Trigonal BaErB2O6 from first principles

This crystal was built from BaScB2O6 (R-3) by replacing Sc by Er.

How was it computed?
Structure relaxed by PBEsol in our DFT code. Relaxed separately: the machine-learned potential SevenNet-0 and r2SCAN (our DFT code).

Computing times, on virtual CPUs of a shared AMD EPYC server
Method | k-points | One run
PBEsol (our DFT code) | 7×7×7 | 95 s on 1 CPU
r2SCAN (our DFT code) | 7×7×7 | 2 min on 2 CPUs
OFR2 (VASP) | 7×7×7 | not given
SevenNet-0 | n/a | under 1 s on 1 CPU
One run is the wall time to compute the 10-atom cell from scratch, at fixed geometry with those k-points, plus any analysis of its bands, orbitals and charges, which differs between methods.

PBEsol: Without U the 4f levels lie too near the Fermi level. r2SCAN: Without U the 4f levels lie too near the Fermi level. Bulk BaErB2O6 was computed with parallel spins. At its relaxed geometry under PBEsol, the lower of two antiparallel starts ends within 15 meV per magnetic atom, so the true order is left open.

Where are the atoms?
Trigonal, R-3 (No. 148, hexagonal axes), with a = 5.197 Å, c = 17.473 Å
B 6c (0, 0, 0.2388)
O 18f (0.0637, 0.2906, 0.2407)
Er 3b (0, 0, 1/2)
Ba 3a (0, 0, 0)

Ba has 6 O at 2.72 Å; Er has 6 O at 2.17 Å; B has 3 O at 1.38 Å.

What is known of its stability?
At 0 K, PBEsol finds no imaginary vibration at the zone centre, though SevenNet-0 finds a vibration that is very soft or unstable.

What does the calculation predict?
Property | PBEsol | SevenNet-0 | r2SCAN
Band gap (eV) | 0.19 | n/a | 0.27
Formation energy (eV/atom) | −2.760 | −2.813 | −2.940
Spin moment per atom (μB) | 0.40 | n/a | 0.40
Volume per atom (Å³) | 13.62 | 14.63 | 13.70
Bulk modulus (GPa) | 83 | 64 | n/a
Shear modulus (GPa) | 31 | 22 | n/a
Debye temperature from elasticity (K) | 343 | 296 | n/a
Highest TO phonon at Γ (cm⁻¹) | 1200 | 1065 | n/a

The PBEsol gap is so narrow that the bands may be crossed or inverted.